Relaxed structures: GaAl6PAs6

In GaAl6PAs6, every Ga atom was replaced by B or In. Each began in the structure of GaAl6PAs6, and the atoms and the lattice relaxed within its symmetry.

InAl6PAs6 (Imm2), held on the lattice of GaAl6PAs6, relaxed in PBE (VASP):
{"group": "Imm2", "cell": {"a": 4.036, "b": 4.036, "c": 39.84}, "sites": [["Al", "2a", 0, 0, 0.2889], ["Al", "2a", 0, 0, 0.4301], ["Al", "2a", 0, 0, 0.5659], ["Al", "2a", 0, 0, 0.7181], ["Al", "2a", 0, 0, 0.8596], ["Al", "2a", 0, 0, 0.9953], ["As", "2b", 0, 0.5, 0.0306], ["As", "2b", 0, 0.5, 0.1834], ["As", "2b", 0, 0.5, 0.3242], ["As", "2b", 0, 0.5, 0.6007], ["As", "2b", 0, 0.5, 0.7535], ["As", "2b", 0, 0.5, 0.8949], ["In", "2a", 0, 0, 0.142], ["P", "2b", 0, 0.5, 0.4627]]}
